Relaxed structures: ZrTiSe3Te

Sheets with different numbers of (100) layers were taken from layered ZrTiSe3Te, stacked as in the bulk. Indices refer to the conventional cell of the ordered crystal (Pm). Each sheet stands free in vacuum, and its atoms and in-plane lattice relaxed.

A sheet of ZrTiSe3Te (Pm), 3 layers, relaxed in PBE+D3(BJ):
18
Lattice="3.6214 0 0 0 6.3488 0 0 0 28.7789" pbc="T T F"
Se 0 4.313 6.459
Se 1.811 0.976 6.574
Zr 1.811 3.198 8.021
Ti 0 6.303 8.09
Se 1.811 5.337 9.642
Te 0 2.032 9.949
Se 0 4.311 12.645
Se 1.811 0.974 12.774
Zr 1.811 3.206 14.217
Ti 0 6.3 14.276
Se 1.811 5.337 15.837
Te 0 2.03 16.134
Se 0 4.294 18.843
Se 1.811 0.978 18.962
Zr 1.811 3.197 20.416
Ti 0 6.291 20.453
Se 1.811 5.341 22.017
Te 0 2.019 22.36

A sheet of ZrTiSe3Te (Pm), 5 layers, relaxed in PBE+D3(BJ):
30
Lattice="3.6203 0 0 0 6.345 0 0 0 41.0748" pbc="T T F"
Se 0 4.311 6.439
Se 1.81 0.977 6.555
Zr 1.81 3.197 8.004
Ti 0 6.3 8.072
Se 1.81 5.335 9.625
Te 0 2.032 9.931
Se 0 4.302 12.623
Se 1.81 0.968 12.751
Zr 1.81 3.199 14.197
Ti 0 6.291 14.253
Se 1.81 5.328 15.815
Te 0 2.021 16.113
Se 0 4.294 18.793
Se 1.81 0.961 18.921
Zr 1.81 3.192 20.367
Ti 0 6.283 20.421
Se 1.81 5.322 21.985
Te 0 2.012 22.282
Se 0 4.288 24.963
Se 1.81 0.954 25.092
Zr 1.81 3.185 26.536
Ti 0 6.276 26.593
Se 1.81 5.314 28.156
Te 0 2.007 28.453
Se 0 4.263 31.158
Se 1.81 0.949 31.277
Zr 1.81 3.168 32.732
Ti 0 6.26 32.769
Se 1.81 5.31 34.334
Te 0 1.989 34.676
